Relaxed structures: SrLa5In6

Films of SrLa5In6 were cut with (001) or (100) faces. Each has the bulk's composition, and bare surfaces. Indices refer to the conventional cell of the ordered crystal (Immm). On the cubic axes of the simpler crystal in which Sr and La aren't told apart, (001) is of the type {110} and (100) is of the type {110}. The in-plane lattice was held at the bulk's, and all atoms relaxed.

SrLa5In6 (Immm), relaxed in PBEsol:
{"group": "Immm", "cell": {"a": 5.511, "b": 7.831, "c": 16.618}, "sites": [["In", "4h", 0, 0.2431, 0.5], ["In", "8l", 0, 0.2534, 0.1674], ["La", "2d", 0, 0.5, 0], ["La", "4i", 0, 0, 0.3306], ["La", "4j", 0, 0.5, 0.3381], ["Sr", "2a", 0, 0, 0]]}

The (001) surface of SrLa5In6 (Immm), 8.3 Å film, relaxed in r2SCAN:
12
Lattice="7.9438 0 0 0 5.6026 0 0 0 18.6296" pbc="T T F"
La 0 0 6.331
In 1.891 2.801 6.468
In 6.053 2.801 6.468
La 3.972 0 6.682
In 1.861 0 9.315
In 6.082 0 9.315
La 0 2.801 9.315
Sr 3.972 2.801 9.315
La 3.972 0 11.947
In 1.891 2.801 12.161
In 6.053 2.801 12.161
La 0 0 12.299

The (001) surface of SrLa5In6 (Immm), 8.3 Å film, relaxed in PBEsol:
12
Lattice="7.8311 0 0 0 5.5113 0 0 0 18.6296" pbc="T T F"
La 0 0 6.421
In 1.897 2.756 6.539
In 5.934 2.756 6.539
La 3.916 0 6.701
In 1.85 0 9.315
In 5.981 0 9.315
La 0 2.756 9.315
Sr 3.916 2.756 9.315
La 3.916 0 11.929
In 1.897 2.756 12.09
In 5.934 2.756 12.09
La 0 0 12.208

The (100) surface of SrLa5In6 (Immm), 8.3 Å film, relaxed in r2SCAN:
36
Lattice="16.894 0 0 0 7.9438 0 0 0 18.5113" pbc="T T F"
Sr 8.447 3.972 6.183
La 3.061 3.972 6.337
La 13.833 3.972 6.337
In 5.387 1.623 6.352
In 11.507 1.623 6.352
In 0 2.379 6.386
In 0 5.565 6.386
In 5.387 6.32 6.352
In 11.507 6.32 6.352
La 2.44 0 6.492
La 14.454 0 6.492
La 8.447 0 6.888
Sr 0 0 9.256
La 5.675 0 9.256
La 11.219 0 9.256
In 2.918 2.064 9.256
In 13.976 2.064 9.256
In 8.447 2.16 9.256
La 0 3.972 9.256
La 5.799 3.972 9.256
La 11.095 3.972 9.256
In 8.447 5.784 9.256
In 2.918 5.88 9.256
In 13.976 5.88 9.256
La 8.447 0 11.623
La 2.44 0 12.02
La 14.454 0 12.02
In 0 2.379 12.125
In 0 5.565 12.125
In 5.387 1.623 12.16
In 11.507 1.623 12.16
La 3.061 3.972 12.174
La 13.833 3.972 12.174
In 5.387 6.32 12.16
In 11.507 6.32 12.16
Sr 8.447 3.972 12.329

The (100) surface of SrLa5In6 (Immm), 8.3 Å film, relaxed in PBEsol:
36
Lattice="16.6179 0 0 0 7.8311 0 0 0 18.5113" pbc="T T F"
Sr 8.309 3.916 6.279
In 0 2.257 6.448
La 2.955 3.916 6.445
La 13.662 3.916 6.445
In 0 5.574 6.448
In 5.428 1.739 6.491
In 11.19 1.739 6.491
In 5.428 6.092 6.491
In 11.19 6.092 6.491
La 2.515 0 6.576
La 14.103 0 6.576
La 8.309 0 6.704
Sr 0 0 9.256
La 5.493 0 9.256
La 11.125 0 9.256
In 8.309 1.989 9.256
In 2.821 2.05 9.256
In 13.797 2.05 9.256
La 0 3.916 9.256
La 5.708 3.916 9.256
La 10.91 3.916 9.256
In 2.821 5.781 9.256
In 8.309 5.842 9.256
In 13.797 5.781 9.256
La 8.309 0 11.808
La 2.515 0 11.936
La 14.103 0 11.936
In 5.428 1.739 12.02
In 11.19 1.739 12.02
In 5.428 6.092 12.02
In 11.19 6.092 12.02
In 0 2.257 12.064
La 2.955 3.916 12.067
La 13.662 3.916 12.067
In 0 5.574 12.064
Sr 8.309 3.916 12.233
